Trigonal Hf2SnS3Se3 from first principles

The starting structure is that of HfS2 (P-3m1), with 1/3 of the Hf replaced by Sn and 1/2 of the S replaced by Se in one ordered arrangement.

Method
VASP relaxed the cell in r2SCAN+rVV10, with PBE PAW potentials (S, Se, Sn_d, Hf_pv), a 500 eV cutoff, Gaussian smearing of 0.1 eV. That geometry also served for the hybrid HSE06 (VASP) and LAK (VASP). A copy was also relaxed with rev-vdW-DF2 (VASP).

Computing times, on virtual CPUs of a shared Intel Xeon server
Method | k-points | One run
r2SCAN+rVV10 (VASP) | 10×10×2 | 3.9 min on 2 CPUs
rev-vdW-DF2 (VASP) | 10×10×2 | 1.8 min on 4 CPUs
LAK (VASP) | 10×10×2 | 15 min on 1 CPU
TASK (VASP) | 10×10×2 | 23 min on 1 CPU
HSE06 (VASP) | 10×10×2 | 17 min on 16 CPUs
HSE12s (VASP) | 6×6×1 | 11 min on 8 CPUs
One run is the wall time to compute the 9-atom cell from scratch, at fixed geometry with those k-points, plus any analysis of its bands, orbitals and charges, which differs between methods. HSE06 (VASP) takes its exact exchange from every second k-point along each axis.

The formation energy's elemental references include the S8 molecule.

Properties
Property | Method and value
Band gap (eV) | r2SCAN+rVV10 gives 0.52, HSE06 gives 0.94, rev-vdW-DF2 gives 0.15, LAK gives 0.75
Formation energy (eV/atom) | r2SCAN+rVV10 gives −1.283, rev-vdW-DF2 gives −1.133
Volume per atom (Å³) | r2SCAN+rVV10 gives 23.94, rev-vdW-DF2 gives 23.72
Harmonic-mean electron mass (m_e) | r2SCAN+rVV10 gives 0.478
Harmonic-mean hole mass (m_e) | r2SCAN+rVV10 gives 0.29

In r2SCAN+rVV10 the gap is indirect; the valence edge is mainly Se p; the conduction edge is mainly Hf d, Sn s and S p.

Structure
Trigonal, P3m1 (No. 156), with a = 3.699 Å, c = 18.182 Å
S 1c (2/3, 1/3, 0.2483), 1b (1/3, 2/3, 0.0827), 1c (2/3, 1/3, 0.9229)
Se 1c (2/3, 1/3, 0.5824), 1b (1/3, 2/3, 0.4119), 1b (1/3, 2/3, 0.7559)
Sn 1a (0, 0, 0.0028)
Hf 1a (0, 0, 0.3240), 1a (0, 0, 0.6691)

Sn has 6 S at 2.58 Å.